Relaxed structures: IrCuIn4

In IrCuIn4, every In atom was replaced by Mg, Zn or Ga. Each began in the structure of IrCuIn4, and the atoms and the lattice relaxed within its symmetry.

IrCuIn4 (P4/mmm), relaxed in BLYP (VASP):
{"group": "P4/mmm", "cell": {"a": 4.663, "c": 6.52}, "sites": [["Cu", "1d", 0.5, 0.5, 0.5], ["In", "4i", 0, 0.5, 0.2479], ["Ir", "1a", 0, 0, 0]]}

IrCuIn4 (P4/mmm), relaxed in OFR2 (VASP):
{"group": "P4/mmm", "cell": {"a": 4.459, "c": 6.278}, "sites": [["Cu", "1d", 0.5, 0.5, 0.5], ["In", "4i", 0, 0.5, 0.2514], ["Ir", "1a", 0, 0, 0]]}

IrCuIn4 (P4/mmm), relaxed in vdW-DF-cx (SIESTA):
{"group": "P4/mmm", "cell": {"a": 4.504, "c": 6.319}, "sites": [["Cu", "1d", 0.5, 0.5, 0.5], ["In", "4i", 0, 0.5, 0.2506], ["Ir", "1a", 0, 0, 0]]}

IrCuMg4 (P4/mmm), relaxed in PBEsol (our DFT code):
{"group": "P4/mmm", "cell": {"a": 4.386, "c": 6.214}, "sites": [["Cu", "1d", 0.5, 0.5, 0.5], ["Ir", "1a", 0, 0, 0], ["Mg", "4i", 0, 0.5, 0.2396]]}

IrCuMg4 (P4/mmm), relaxed in BLYP (VASP):
{"group": "P4/mmm", "cell": {"a": 4.468, "c": 6.368}, "sites": [["Cu", "1d", 0.5, 0.5, 0.5], ["Ir", "1a", 0, 0, 0], ["Mg", "4i", 0, 0.5, 0.2368]]}

IrCuMg4 (P4/mmm), relaxed in r2SCAN+rVV10 (VASP):
{"group": "P4/mmm", "cell": {"a": 4.38, "c": 6.208}, "sites": [["Cu", "1d", 0.5, 0.5, 0.5], ["Ir", "1a", 0, 0, 0], ["Mg", "4i", 0, 0.5, 0.2393]]}

IrCuMg4 (P4/mmm), relaxed in OFR2 (VASP):
{"group": "P4/mmm", "cell": {"a": 4.37, "c": 6.185}, "sites": [["Cu", "1d", 0.5, 0.5, 0.5], ["Ir", "1a", 0, 0, 0], ["Mg", "4i", 0, 0.5, 0.2401]]}

IrCuMg4 (P4/mmm), relaxed in HSE06 (our DFT code):
{"group": "P4/mmm", "cell": {"a": 4.399, "c": 6.341}, "sites": [["Cu", "1d", 0.5, 0.5, 0.5], ["Ir", "1a", 0, 0, 0], ["Mg", "4i", 0, 0.5, 0.2341]]}

IrCuMg4 (P4/mmm), relaxed in vdW-DF-cx (SIESTA):
{"group": "P4/mmm", "cell": {"a": 4.427, "c": 6.278}, "sites": [["Cu", "1d", 0.5, 0.5, 0.5], ["Ir", "1a", 0, 0, 0], ["Mg", "4i", 0, 0.5, 0.2395]]}

IrCuZn4 (P4/mmm), relaxed in PBEsol (our DFT code):
{"group": "P4/mmm", "cell": {"a": 4.049, "c": 5.828}, "sites": [["Cu", "1d", 0.5, 0.5, 0.5], ["Ir", "1a", 0, 0, 0], ["Zn", "4i", 0, 0.5, 0.2531]]}

IrCuZn4 (P4/mmm), relaxed in BLYP (VASP):
{"group": "P4/mmm", "cell": {"a": 4.229, "c": 6.077}, "sites": [["Cu", "1d", 0.5, 0.5, 0.5], ["Ir", "1a", 0, 0, 0], ["Zn", "4i", 0, 0.5, 0.246]]}

IrCuZn4 (P4/mmm), relaxed in r2SCAN+rVV10 (VASP):
{"group": "P4/mmm", "cell": {"a": 4.073, "c": 5.803}, "sites": [["Cu", "1d", 0.5, 0.5, 0.5], ["Ir", "1a", 0, 0, 0], ["Zn", "4i", 0, 0.5, 0.2529]]}

IrCuZn4 (P4/mmm), relaxed in OFR2 (VASP):
{"group": "P4/mmm", "cell": {"a": 4.058, "c": 5.825}, "sites": [["Cu", "1d", 0.5, 0.5, 0.5], ["Ir", "1a", 0, 0, 0], ["Zn", "4i", 0, 0.5, 0.2535]]}

IrCuZn4 (P4/mmm), relaxed in HSE06 (our DFT code):
{"group": "P4/mmm", "cell": {"a": 4.129, "c": 5.943}, "sites": [["Cu", "1d", 0.5, 0.5, 0.5], ["Ir", "1a", 0, 0, 0], ["Zn", "4i", 0, 0.5, 0.2447]]}

IrCuZn4 (P4/mmm), relaxed in vdW-DF-cx (SIESTA):
{"group": "P4/mmm", "cell": {"a": 4.104, "c": 5.812}, "sites": [["Cu", "1d", 0.5, 0.5, 0.5], ["Ir", "1a", 0, 0, 0], ["Zn", "4i", 0, 0.5, 0.2506]]}

IrCuGa4 (P4/mmm), relaxed in PBEsol (our DFT code):
{"group": "P4/mmm", "cell": {"a": 4.131, "c": 5.748}, "sites": [["Cu", "1d", 0.5, 0.5, 0.5], ["Ga", "4i", 0, 0.5, 0.2551], ["Ir", "1a", 0, 0, 0]]}

IrCuGa4 (P4/mmm), relaxed in BLYP (VASP):
{"group": "P4/mmm", "cell": {"a": 4.325, "c": 5.931}, "sites": [["Cu", "1d", 0.5, 0.5, 0.5], ["Ga", "4i", 0, 0.5, 0.251], ["Ir", "1a", 0, 0, 0]]}

IrCuGa4 (P4/mmm), relaxed in r2SCAN+rVV10 (VASP):
{"group": "P4/mmm", "cell": {"a": 4.136, "c": 5.727}, "sites": [["Cu", "1d", 0.5, 0.5, 0.5], ["Ga", "4i", 0, 0.5, 0.2554], ["Ir", "1a", 0, 0, 0]]}

IrCuGa4 (P4/mmm), relaxed in OFR2 (VASP):
{"group": "P4/mmm", "cell": {"a": 4.126, "c": 5.722}, "sites": [["Cu", "1d", 0.5, 0.5, 0.5], ["Ga", "4i", 0, 0.5, 0.2558], ["Ir", "1a", 0, 0, 0]]}

IrCuGa4 (P4/mmm), relaxed in HSE06 (our DFT code):
{"group": "P4/mmm", "cell": {"a": 4.182, "c": 5.712}, "sites": [["Cu", "1d", 0.5, 0.5, 0.5], ["Ga", "4i", 0, 0.5, 0.253], ["Ir", "1a", 0, 0, 0]]}

IrCuGa4 (P4/mmm), relaxed in vdW-DF-cx (SIESTA):
{"group": "P4/mmm", "cell": {"a": 4.18, "c": 5.791}, "sites": [["Cu", "1d", 0.5, 0.5, 0.5], ["Ga", "4i", 0, 0.5, 0.2538], ["Ir", "1a", 0, 0, 0]]}

IrCuMg4 (P4/mmm), held on the lattice of IrCuIn4, relaxed in r2SCAN (our DFT code):
{"group": "P4/mmm", "cell": {"a": 4.481, "c": 6.316}, "sites": [["Cu", "1d", 0.5, 0.5, 0.5], ["Ir", "1a", 0, 0, 0], ["Mg", "4i", 0, 0.5, 0.2361]]}

IrCuMg4 (P4/mmm), held on the lattice of IrCuIn4, relaxed in PBEsol (our DFT code):
{"group": "P4/mmm", "cell": {"a": 4.46, "c": 6.274}, "sites": [["Cu", "1d", 0.5, 0.5, 0.5], ["Ir", "1a", 0, 0, 0], ["Mg", "4i", 0, 0.5, 0.2374]]}

IrCuMg4 (P4/mmm), held on the lattice of IrCuIn4, relaxed in BLYP (VASP):
{"group": "P4/mmm", "cell": {"a": 4.661, "c": 6.525}, "sites": [["Cu", "1d", 0.5, 0.5, 0.5], ["Ir", "1a", 0, 0, 0], ["Mg", "4i", 0, 0.5, 0.2301]]}

IrCuMg4 (P4/mmm), held on the lattice of IrCuIn4, relaxed in r2SCAN+rVV10 (VASP):
{"group": "P4/mmm", "cell": {"a": 4.469, "c": 6.297}, "sites": [["Cu", "1d", 0.5, 0.5, 0.5], ["Ir", "1a", 0, 0, 0], ["Mg", "4i", 0, 0.5, 0.2364]]}

IrCuMg4 (P4/mmm), held on the lattice of IrCuIn4, relaxed in OFR2 (VASP):
{"group": "P4/mmm", "cell": {"a": 4.459, "c": 6.278}, "sites": [["Cu", "1d", 0.5, 0.5, 0.5], ["Ir", "1a", 0, 0, 0], ["Mg", "4i", 0, 0.5, 0.2368]]}

IrCuMg4 (P4/mmm), held on the lattice of IrCuIn4, relaxed in HSE06 (our DFT code):
{"group": "P4/mmm", "cell": {"a": 4.499, "c": 6.285}, "sites": [["Cu", "1d", 0.5, 0.5, 0.5], ["Ir", "1a", 0, 0, 0], ["Mg", "4i", 0, 0.5, 0.2334]]}

IrCuMg4 (P4/mmm), held on the lattice of IrCuIn4, relaxed in vdW-DF-cx (SIESTA):
{"group": "P4/mmm", "cell": {"a": 4.504, "c": 6.319}, "sites": [["Cu", "1d", 0.5, 0.5, 0.5], ["Ir", "1a", 0, 0, 0], ["Mg", "4i", 0, 0.5, 0.2379]]}
